Relaxed structures: Na3AuS2

The amount of As in Na3AuS2 was varied, by putting it in place of one S atom in cells of 24 and 12 atoms. In each cell the atoms and the lattice relaxed.

As substituting for S in Na3AuS2 (R-3c), 12.5% As, spin-polarized, relaxed in PBEsol (VASP):
24
Lattice="-3.8266 6.6278 0 3.8266 6.6278 0 -3.8266 2.2093 -11.0896" pbc="T T T"
S -3.827 6.628 -10.632
Na -2.135 4.503 -9.745
Na -2.833 9.155 -9.745
Na -2.686 12.853 -9.745
As 0 8.837 -8.778
Au -3.827 6.628 -8.329
S -3.827 11.046 -7.82
Na -1.126 6.904 -6.851
Na -5.416 8.828 -6.851
Na -1.111 10.779 -6.851
S -3.827 6.628 -6.026
Au 0 4.419 -5.527
S 0 8.837 -5.065
Na -2.743 4.738 -4.162
Na 1.649 6.634 -4.162
Na -2.732 8.511 -4.162
S 0 4.419 -3.238
Au 0 8.837 -2.777
S -3.827 6.628 -2.371
Na -1.08 2.518 -1.383
Na -1.106 6.304 -1.383
Na -1.64 11.061 -1.383
S 0 8.837 -0.488
Au -3.827 6.628 -0.053

As substituting for S in Na3AuS2 (R-3c), 25% As, spin-polarized, relaxed in PBEsol (VASP):
12
Lattice="3.8477 2.2214 5.5845 -3.8477 2.2214 5.5845 0 -4.4429 5.5845" pbc="T T T"
As 0 0 2.331
S 0 0 6.055
Na 1.705 -2.133 6.932
Na -2.7 -0.41 6.932
Na 0.995 2.543 6.932
Au 0 0 8.355
Na -1.133 -2.491 9.858
Na 2.724 0.265 9.858
Na -1.591 2.227 9.858
S 0 0 10.657
S 0 0 14.409
Au 0 0 16.722
